Relaxed structures from a DFT study of Mo on Li's site in LiTaO3 (R3c)

They can include metastable forms and reference structures, such as a clean host or a free molecule. Learned potentials proposed many of the starting structures, and made any amorphous part.

A periodic cell (Li15MoO48Ta16, charge +1, net moment 2 μB), relaxed in DD-RSH-CAM:
80
Lattice="5.1374 -8.8982 0 -5.1374 -8.8982 0 -5.1374 -2.9661 -9.201" pbc="T T T"
Li -7.682 -16.298 -9.198
Li -2.586 -16.307 -9.199
Mo 0.009 -11.865 -8.798
Ta -5.138 -14.83 -8.479
Ta -7.622 -10.339 -8.502
Ta -2.655 -10.327 -8.502
Ta -5.142 -6.031 -8.501
O -4.163 -19.4 -7.499
O -4.104 -16.107 -7.517
O -6.76 -15.083 -7.521
O -1.611 -15.051 -7.511
O -4.543 -13.29 -7.525
O -6.704 -11.662 -7.508
O -1.656 -11.697 -7.502
O -4.233 -10.588 -7.519
O -1.951 -8.868 -7.516
O -7.052 -8.826 -7.527
O -4.12 -7.27 -7.519
O -4.442 -4.486 -7.503
Li -5.142 -17.734 -6.882
Li -7.653 -13.377 -6.871
Li -2.612 -13.379 -6.877
Li -5.141 -8.898 -6.839
Ta -2.562 -16.318 -6.174
Ta -5.139 -11.865 -6.171
Ta 0.002 -11.864 -6.193
Ta -2.569 -7.422 -6.172
O -3.579 -17.598 -5.215
O -3.177 -14.781 -5.223
O -6.153 -13.16 -5.219
O -1.01 -13.171 -5.199
O -3.516 -12.097 -5.214
O -5.745 -10.334 -5.215
O -0.624 -10.332 -5.197
O -3.579 -8.709 -5.209
O -6.075 -7.645 -5.211
O -0.936 -7.647 -5.217
O -3.169 -5.889 -5.221
O -3.496 -3.185 -5.198
Li -5.133 -14.833 -4.637
Li -7.698 -10.361 -4.61
Li -2.585 -10.391 -4.621
Li -5.119 -5.944 -4.623
Ta -2.545 -13.366 -3.899
Ta -5.137 -8.899 -3.873
Ta -0.026 -8.913 -3.897
Ta -2.571 -4.42 -3.896
O -1.628 -18.033 -2.922
O -1.566 -14.646 -2.888
O -4.191 -13.578 -2.924
O 0.946 -13.579 -2.915
O -1.957 -11.822 -2.916
O -4.116 -10.189 -2.916
O 1.017 -10.183 -2.91
O -1.624 -9.114 -2.89
O -4.526 -7.365 -2.922
O 0.615 -7.37 -2.926
O -1.554 -5.736 -2.919
O -1.941 -2.926 -2.894
Li -2.579 -16.333 -2.343
Li -5.12 -11.86 -2.335
Li 0.002 -11.865 -2.309
Li -2.586 -7.409 -2.326
Ta -0.001 -5.935 -1.654
Ta 0.025 -14.808 -1.601
Ta -2.556 -10.422 -1.607
Ta 2.537 -10.375 -1.601
O -0.969 -16.146 -0.588
O -0.599 -13.305 -0.619
O -3.591 -11.684 -0.63
O 1.558 -11.664 -0.613
O -0.947 -10.616 -0.614
O -3.213 -8.873 -0.596
O 1.961 -8.835 -0.634
O -1.001 -7.229 -0.627
O -3.493 -6.165 -0.631
O 1.627 -6.151 -0.626
O -0.615 -4.409 -0.632
O -0.939 -1.667 -0.588
Li -0.001 -8.925 -0.005

A periodic cell (Li15MoO48Ta16, net moment 1 μB), relaxed in DD-RSH-CAM:
80
Lattice="5.1374 -8.8982 0 -5.1374 -8.8982 0 -5.1374 -2.9661 -9.201" pbc="T T T"
Li -7.667 -7.437 -9.19
Li -2.585 -7.416 -9.186
Mo 0.125 -11.905 -8.778
Ta -5.136 -14.825 -8.499
Ta -7.789 -10.459 -8.507
Ta -2.61 -10.371 -8.497
Ta -5.107 -5.818 -8.535
O -4.108 -16.087 -7.53
O -6.74 -15.069 -7.52
O -1.577 -15.011 -7.532
O -4.547 -13.285 -7.541
O -6.743 -11.687 -7.503
O -1.587 -11.746 -7.519
O -4.207 -10.61 -7.522
O -1.956 -8.886 -7.515
O -7.119 -8.843 -7.523
O -4.087 -7.202 -7.526
O -4.265 -19.342 -7.392
O -4.363 -4.441 -7.353
Li -5.162 -8.873 -6.959
Li -2.6 -13.382 -6.871
Li -0.033 -8.788 -6.858
Li -7.615 -13.385 -6.814
Ta -2.524 -16.35 -6.247
Ta -5.149 -11.863 -6.184
Ta -2.623 -7.412 -6.215
Ta 0.024 -11.839 -6.09
O -3.582 -17.563 -5.215
O -3.163 -14.773 -5.246
O -6.164 -13.161 -5.221
O -1 -13.162 -5.171
O -3.532 -12.104 -5.224
O -5.758 -10.339 -5.233
O -3.583 -8.712 -5.224
O -6.063 -7.642 -5.234
O -0.943 -7.649 -5.237
O -3.159 -5.886 -5.2
O -0.66 -10.337 -5.146
O -3.494 -3.141 -5.122
Li -2.564 -19.223 -4.61
Li -5.129 -14.841 -4.617
Li -2.595 -10.397 -4.627
Li -5.123 -5.94 -4.625
Ta -2.588 -13.414 -3.914
Ta -5.138 -8.9 -3.894
Ta -0.024 -8.855 -3.914
Ta -2.559 -4.445 -3.865
O -1.639 -18.024 -2.955
O -4.122 -10.21 -2.954
O -1.576 -14.668 -2.889
O -4.194 -13.587 -2.919
O 0.945 -13.591 -2.903
O -1.947 -11.84 -2.945
O 1.017 -10.17 -2.926
O -1.625 -9.113 -2.908
O -4.529 -7.378 -2.928
O 0.599 -7.362 -2.91
O -1.558 -5.737 -2.885
O -1.932 -2.938 -2.885
Li -5.123 -11.887 -2.318
Li 0.005 -11.87 -2.338
Li -2.574 -7.423 -2.296
Li 2.529 -7.434 -2.336
Ta -2.534 -10.454 -1.672
Ta 0.006 -14.828 -1.595
Ta 2.52 -10.369 -1.631
Ta -0.026 -5.931 -1.557
O -3.558 -11.709 -0.652
O -3.182 -8.885 -0.697
O -0.93 -1.649 -0.664
O -0.938 -16.186 -0.568
O -0.614 -13.323 -0.618
O 1.566 -11.665 -0.63
O -0.94 -10.623 -0.646
O 1.952 -8.843 -0.637
O -1.015 -7.212 -0.586
O -3.515 -6.178 -0.63
O 1.648 -6.181 -0.611
O -0.578 -4.398 -0.603
Li -0.028 -8.9 -0.008

A periodic cell (Li15MoO48Ta16, charge -1), relaxed in DD-RSH-CAM:
80
Lattice="5.1374 -8.8982 0 -5.1374 -8.8982 0 -5.1374 -2.9661 -9.201" pbc="T T T"
Li -5.16 -11.8 -9.179
Li -2.623 -7.456 -9.19
Li -7.651 -7.436 -9.184
Mo -0.01 -11.869 -8.708
Ta -5.148 -14.83 -8.508
Ta -7.884 -10.469 -8.516
Ta -2.429 -10.487 -8.512
Ta -5.136 -5.744 -8.514
O -4.117 -16.084 -7.529
O -6.75 -15.097 -7.534
O -1.588 -15.005 -7.513
O -4.574 -13.308 -7.533
O -6.773 -11.657 -7.51
O -4.198 -10.66 -7.528
O -1.943 -8.927 -7.512
O -7.15 -8.84 -7.524
O -4.1 -7.188 -7.517
O -4.317 -19.312 -7.355
O -1.686 -11.869 -7.351
O -4.295 -4.411 -7.354
Li -5.145 -8.898 -7.109
Li -7.583 -13.379 -6.823
Li -2.674 -13.447 -6.829
Li -0.046 -8.769 -6.824
Ta -2.531 -16.366 -6.242
Ta -5.128 -11.802 -6.235
Ta -2.644 -7.434 -6.242
Ta -0.011 -11.867 -6.089
O -3.595 -17.564 -5.205
O -3.178 -14.772 -5.246
O -6.175 -13.153 -5.246
O -3.555 -12.111 -5.2
O -5.779 -10.328 -5.229
O -3.592 -8.729 -5.227
O -0.95 -7.66 -5.24
O -6.075 -7.632 -5.222
O -3.153 -5.908 -5.205
O -0.98 -13.195 -5.116
O -0.672 -10.355 -5.118
O -3.507 -3.142 -5.116
Li -2.585 -19.241 -4.615
Li -2.607 -10.408 -4.618
Li -5.104 -5.946 -4.623
Li -0.011 -5.933 -4.6
Ta -2.609 -13.413 -3.906
Ta -5.148 -8.898 -3.901
Ta -0.051 -8.843 -3.906
Ta -2.516 -4.443 -3.905
O -1.649 -18.014 -2.953
O -4.14 -10.206 -2.95
O -4.517 -7.369 -2.953
O -1.587 -14.663 -2.888
O -4.201 -13.595 -2.897
O 0.948 -13.584 -2.933
O -1.973 -11.833 -2.935
O 0.999 -10.176 -2.933
O -1.647 -9.101 -2.891
O 0.586 -7.365 -2.899
O -1.549 -5.725 -2.896
O -1.936 -2.927 -2.894
Li -0.009 -11.867 -2.378
Li -2.551 -7.389 -2.289
Li 2.522 -7.402 -2.285
Li -0.004 -2.999 -2.284
Ta 0.027 -14.79 -1.643
Ta -2.56 -10.441 -1.649
Ta 2.5 -10.37 -1.647
Ta -0.01 -5.934 -1.502
O -0.955 -16.153 -0.667
O -3.249 -8.903 -0.669
O -0.964 -1.64 -0.668
O -0.622 -13.313 -0.642
O -3.585 -11.695 -0.641
O 1.551 -11.67 -0.64
O -0.962 -10.607 -0.634
O 1.922 -8.851 -0.643
O -1.065 -7.208 -0.589
O 1.624 -6.204 -0.588
O -3.51 -6.145 -0.637
O -0.584 -4.382 -0.586

A periodic cell (Li15MoO48Ta16, charge +3, net moment 2 μB), relaxed in HSE06:
80
Lattice="5.1374 -8.8982 0 -5.1374 -8.8982 0 -5.1374 -2.9661 -9.201" pbc="T T T"
Li -2.614 -16.29 -9.163
Li -5.115 -11.936 -9.192
Mo -0.055 -11.815 -9.015
Ta -5.144 -14.831 -8.46
Ta -7.568 -10.353 -8.524
Ta -2.699 -10.296 -8.475
Ta -5.155 -6.063 -8.492
O -4.251 -19.594 -7.627
O -1.549 -11.68 -7.573
O -4.546 -4.341 -7.614
O -4.127 -16.132 -7.508
O -6.785 -15.059 -7.514
O -1.641 -15.057 -7.515
O -4.522 -13.284 -7.522
O -6.708 -11.694 -7.508
O -4.243 -10.57 -7.493
O -7.088 -8.87 -7.502
O -1.938 -8.854 -7.513
O -4.142 -7.244 -7.484
Li -5.138 -17.779 -6.917
Li -7.705 -13.356 -6.944
Li -2.6 -13.364 -6.923
Li -5.159 -8.891 -6.759
Ta -2.586 -16.319 -6.159
Ta -5.133 -11.878 -6.153
Ta -2.562 -7.408 -6.154
Ta -0.007 -11.881 -6.042
O -3.601 -17.638 -5.223
O -3.202 -14.789 -5.197
O -6.139 -13.183 -5.188
O -0.986 -13.217 -5.191
O -3.487 -12.098 -5.222
O -5.756 -10.344 -5.214
O -0.655 -10.347 -5.202
O -3.581 -8.708 -5.211
O -6.084 -7.65 -5.221
O -0.927 -7.625 -5.195
O -3.19 -5.864 -5.216
O -3.488 -3.15 -5.204
Li -5.125 -14.835 -4.651
Li -2.614 -10.375 -4.587
Li -7.673 -10.338 -4.637
Li -5.113 -5.997 -4.621
Ta -2.576 -13.384 -3.869
Ta -5.14 -8.9 -3.875
Ta -0.025 -8.869 -3.88
Ta -2.518 -4.439 -3.884
O -1.637 -18.02 -2.912
O -1.577 -14.657 -2.872
O -4.225 -13.559 -2.908
O 0.938 -13.529 -2.916
O -1.942 -11.833 -2.917
O -4.121 -10.202 -2.922
O 0.994 -10.198 -2.896
O -1.632 -9.115 -2.9
O -4.521 -7.352 -2.929
O 0.637 -7.365 -2.904
O -1.571 -5.766 -2.894
O -1.922 -2.929 -2.879
Li -2.597 -7.442 -2.354
Li -2.554 -16.333 -2.345
Li -5.117 -11.834 -2.339
Li -0.023 -11.838 -2.254
Ta 0.082 -14.732 -1.651
Ta -2.551 -10.448 -1.615
Ta 2.482 -10.374 -1.633
Ta 0.008 -5.924 -1.633
O -0.918 -16.201 -0.59
O -0.614 -13.304 -0.613
O -3.596 -11.689 -0.613
O 1.567 -11.669 -0.598
O -0.944 -10.608 -0.615
O -3.271 -8.86 -0.641
O 1.971 -8.829 -0.616
O -0.98 -7.267 -0.618
O -3.492 -6.155 -0.615
O 1.646 -6.123 -0.616
O -0.652 -4.401 -0.621
O -0.892 -1.587 -0.58
Li -2.518 -13.311 0

A periodic cell (Li15MoO48Ta16, charge +3, net moment 2 μB), relaxed in DD-RSH-CAM:
80
Lattice="5.1374 -8.8982 0 -5.1374 -8.8982 0 -5.1374 -2.9661 -9.201" pbc="T T T"
Li -2.617 -16.287 -9.171
Mo -0.055 -11.822 -9.012
Ta -5.144 -14.83 -8.462
Ta -7.573 -10.357 -8.527
Ta -2.695 -10.299 -8.478
Ta -5.156 -6.058 -8.496
O -4.248 -19.614 -7.634
O -1.536 -11.67 -7.583
O -4.562 -4.336 -7.619
O -4.12 -16.114 -7.506
O -6.771 -15.071 -7.511
O -1.627 -15.073 -7.514
O -4.539 -13.287 -7.52
O -6.7 -11.676 -7.507
O -4.224 -10.585 -7.488
O -7.111 -8.877 -7.499
O -1.96 -8.854 -7.512
O -4.136 -7.222 -7.481
Li -7.699 -13.354 -6.957
Li -5.144 -17.772 -6.928
Li -2.601 -13.367 -6.937
Li -5.159 -8.891 -6.761
Ta -2.587 -16.318 -6.161
Ta -5.132 -11.879 -6.154
Ta -2.563 -7.403 -6.155
Ta -0.007 -11.88 -6.047
O -3.606 -17.62 -5.219
O -3.185 -14.792 -5.193
O -6.146 -13.165 -5.182
O -0.991 -13.198 -5.187
O -3.5 -12.113 -5.217
O -5.74 -10.344 -5.213
O -0.637 -10.349 -5.2
O -3.587 -8.691 -5.21
O -6.093 -7.664 -5.22
O -0.939 -7.639 -5.19
O -3.173 -5.867 -5.211
O -3.501 -3.164 -5.197
Li -5.124 -14.835 -4.664
Li -2.617 -10.375 -4.594
Li -7.672 -10.335 -4.644
Li -5.112 -6 -4.629
Ta -2.577 -13.384 -3.871
Ta -5.14 -8.901 -3.874
Ta -0.026 -8.868 -3.882
Ta -2.519 -4.44 -3.881
O -1.626 -18.03 -2.908
O -1.57 -14.642 -2.869
O -4.21 -13.575 -2.902
O 0.951 -13.547 -2.906
O -1.962 -11.834 -2.912
O -4.116 -10.188 -2.921
O 1.003 -10.181 -2.89
O -1.621 -9.128 -2.897
O -4.537 -7.356 -2.926
O 0.618 -7.367 -2.9
O -1.563 -5.749 -2.889
O -1.939 -2.93 -2.876
Li -2.552 -16.333 -2.357
Li -5.117 -11.833 -2.352
Li -2.6 -7.445 -2.363
Li -0.024 -11.839 -2.259
Ta 0.082 -14.742 -1.646
Ta -2.559 -10.444 -1.614
Ta 2.485 -10.367 -1.631
Ta 0.006 -5.925 -1.639
O -0.908 -16.199 -0.574
O -0.596 -13.31 -0.61
O -3.601 -11.676 -0.611
O 1.563 -11.65 -0.596
O -0.958 -10.621 -0.613
O -3.272 -8.865 -0.636
O 1.984 -8.83 -0.615
O -0.988 -7.25 -0.613
O -3.499 -6.167 -0.613
O 1.636 -6.14 -0.613
O -0.632 -4.402 -0.617
O -0.895 -1.586 -0.571
Li -2.512 -13.31 -0.008
Li 0.02 -8.976 0
